Relaxed structures: BiInO3

The amount of Zn in BiInO3 was varied, by putting it in place of one In atom in cells of 40 and 20 atoms. In each cell the atoms and the lattice relaxed.

Zn substituting for In in BiInO3 (R32), 12.5% Zn, relaxed in PBEsol (VASP):
{"group": "R3", "cell": {"a": 11.528, "c": 15.059}, "sites": [["Bi", "3a", 0, 0, 0.1117], ["Bi", "3a", 0, 0, 0.892], ["Bi", "9b", 0.1674, 0.8325, 0.4412], ["Bi", "9b", 0.1706, 0.3438, 0.2244], ["In", "3a", 0, 0, 0.3976], ["In", "9b", 0.0018, 0.5025, 0.3919], ["In", "9b", 0.167, 0.8314, 0.9394], ["O", "9b", 0.0011, 0.6397, 0.4999], ["O", "9b", 0.0011, 0.8419, 0.0003], ["O", "9b", 0.006, 0.1401, 0.5016], ["O", "9b", 0.0091, 0.3347, 0.3316], ["O", "9b", 0.0092, 0.8334, 0.3354], ["O", "9b", 0.0311, 0.1954, 0.8328], ["O", "9b", 0.1654, 0.4686, 0.8327], ["O", "9b", 0.1699, 0.6775, 0.3317], ["Zn", "3a", 0, 0, 0.6103]]}

Zn substituting for In in BiInO3 (R32), 25% Zn, relaxed in PBEsol (VASP):
20
Lattice="2.867 4.9658 0 5.734 0 0 0 -3.3105 -9.9862" pbc="T T T"
In 5.734 0 -9.052
Bi 2.867 1.655 -8.342
O 0.716 -1.389 -7.423
O 4.173 0.074 -7.423
O 6.579 1.315 -7.423
Bi 2.867 -1.655 -6.623
In 5.734 0 -5.784
O 2.015 -0.124 -4.964
O 4.834 1.807 -4.964
O 7.486 3.282 -4.964
Zn 2.867 1.655 -4.142
Bi 5.734 3.311 -3.396
O 3.705 0.297 -2.562
O 7.005 1.609 -2.562
O 3.625 3.061 -2.562
Bi 5.734 0 -1.642
In 2.867 1.655 -0.99
O 1.849 0.001 -0.022
O 4.808 1.6 -0.022
O 7.678 3.364 -0.022
